Relaxed structures: SrHfP2

One point defect at a time was put into SrHfP2: Sr vacancy; Li interstitial. The perfect cell has 28 atoms. Its lattice was held, and the atoms relaxed.

A neutral Sr vacancy in SrHfP2 (R3m), 28-atom cell, relaxed in r2SCAN:
{"group": "R3", "cell": {"a": 10.264, "c": 21.165}, "sites": [["Hf", "3a", 0, 0, 0.1661], ["Hf", "9b", 0.0483, 0.2374, 0.8381], ["Hf", "9b", 0.1407, 0.7125, 0.1717], ["P", "3a", 0, 0, 0.5734], ["P", "3a", 0, 0, 0.767], ["P", "9b", 0.0473, 0.2363, 0.435], ["P", "9b", 0.0484, 0.2374, 0.2382], ["P", "9b", 0.1404, 0.7144, 0.7695], ["P", "9b", 0.1463, 0.7142, 0.5706], ["Sr", "9b", 0.0541, 0.2493, 0.667], ["Sr", "9b", 0.1406, 0.7219, 0.9998]]}

A neutral Sr vacancy in SrHfP2 (R3m), 28-atom cell, relaxed in PBEsol:
{"group": "R3", "cell": {"a": 10.118, "c": 20.963}, "sites": [["Hf", "3a", 0, 0, 0.8334], ["Hf", "9b", 0.0455, 0.8069, 0.4947], ["Hf", "9b", 0.1437, 0.4287, 0.8288], ["P", "3a", 0, 0, 0.2339], ["P", "3a", 0, 0, 0.426], ["P", "9b", 0.0473, 0.8145, 0.0952], ["P", "9b", 0.0476, 0.8073, 0.8981], ["P", "9b", 0.1446, 0.431, 0.2322], ["P", "9b", 0.1448, 0.4297, 0.428], ["Sr", "9b", 0.0547, 0.8072, 0.6669], ["Sr", "9b", 0.1379, 0.4179, 0.9998]]}

A neutral Li interstitial in SrHfP2 (R3m), 28-atom cell, relaxed in r2SCAN:
{"group": "R3", "cell": {"a": 10.264, "c": 21.165}, "sites": [["Hf", "3a", 0, 0, 0.3125], ["Hf", "9b", 0.0473, 0.2373, 0.9781], ["Hf", "9b", 0.1314, 0.7178, 0.3146], ["Li", "3a", 0, 0, 0.5823], ["P", "3a", 0, 0, 0.7087], ["P", "3a", 0, 0, 0.908], ["P", "9b", 0.0464, 0.2364, 0.3803], ["P", "9b", 0.0484, 0.2417, 0.5748], ["P", "9b", 0.1447, 0.7133, 0.7132], ["P", "9b", 0.1458, 0.717, 0.9084], ["Sr", "3a", 0, 0, 0.1416], ["Sr", "9b", 0.0474, 0.2363, 0.806], ["Sr", "9b", 0.14, 0.7154, 0.1409]]}

A neutral Li interstitial in SrHfP2 (R3m), 28-atom cell, relaxed in PBEsol:
{"group": "R3", "cell": {"a": 10.118, "c": 20.963}, "sites": [["Hf", "3a", 0, 0, 0.5443], ["Hf", "9b", 0.0508, 0.7994, 0.2093], ["Hf", "9b", 0.1442, 0.4292, 0.5451], ["Li", "3a", 0, 0, 0.2777], ["P", "3a", 0, 0, 0.1479], ["P", "3a", 0, 0, 0.9496], ["P", "9b", 0.0474, 0.8119, 0.8099], ["P", "9b", 0.0502, 0.8124, 0.616], ["P", "9b", 0.1388, 0.4237, 0.9494], ["P", "9b", 0.1429, 0.4302, 0.1429], ["Sr", "3a", 0, 0, 0.7155], ["Sr", "9b", 0.0485, 0.8062, 0.3831], ["Sr", "9b", 0.1446, 0.4305, 0.7177]]}
